Relaxed structures: LaCu2Ge2

Films of LaCu2Ge2 with (100) faces were cut to different thicknesses. Each has the bulk's composition, and bare surfaces. Indices refer to the conventional cell of the ordered crystal (I4/mmm). The in-plane lattice was held at the bulk's, and all atoms relaxed.

The (100) surface of LaCu2Ge2 (I4/mmm), 4.2 Å film, relaxed in PBEsol (GPAW):
10
Lattice="10.1055 0 0 0 4.1829 0 0 0 15.0886" pbc="T T F"
Ge 1.314 2.091 6.373
Ge 8.792 2.091 6.373
Cu 2.489 0 6.661
Cu 7.616 0 6.661
La 5.053 2.091 6.711
La 0 0 8.377
Cu 2.564 2.091 8.428
Cu 7.542 2.091 8.428
Ge 3.739 0 8.716
Ge 6.367 0 8.716

The (100) surface of LaCu2Ge2 (I4/mmm), 6.3 Å film, relaxed in PBEsol (GPAW):
15
Lattice="10.1055 0 0 0 4.1829 0 0 0 17.1773" pbc="T T F"
Ge 1.278 2.091 6.343
Ge 8.828 2.091 6.343
Cu 2.416 0 6.63
Cu 7.69 0 6.63
La 5.053 2.091 6.58
La 0 0 8.589
Ge 3.787 0 8.589
Ge 6.319 0 8.589
Cu 2.466 2.091 8.589
Cu 7.64 2.091 8.589
Cu 2.416 0 10.547
Cu 7.69 0 10.547
La 5.053 2.091 10.597
Ge 1.278 2.091 10.834
Ge 8.828 2.091 10.834

The (100) surface of LaCu2Ge2 (I4/mmm), 8.4 Å film, relaxed in PBEsol (GPAW):
20
Lattice="10.1055 0 0 0 4.1829 0 0 0 19.2659" pbc="T T F"
Ge 1.294 2.091 6.337
Ge 8.812 2.091 6.337
Cu 2.427 0 6.639
Cu 7.679 0 6.639
La 5.053 2.091 6.568
Cu 2.502 2.091 8.537
Cu 7.604 2.091 8.537
La 0 0 8.566
Ge 3.786 0 8.594
Ge 6.32 0 8.594
Cu 2.551 0 10.729
Cu 7.555 0 10.729
Ge 1.267 2.091 10.672
La 5.053 2.091 10.7
Ge 8.839 2.091 10.672
Cu 2.626 2.091 12.626
Cu 7.48 2.091 12.626
La 0 0 12.698
Ge 3.759 0 12.929
Ge 6.347 0 12.929
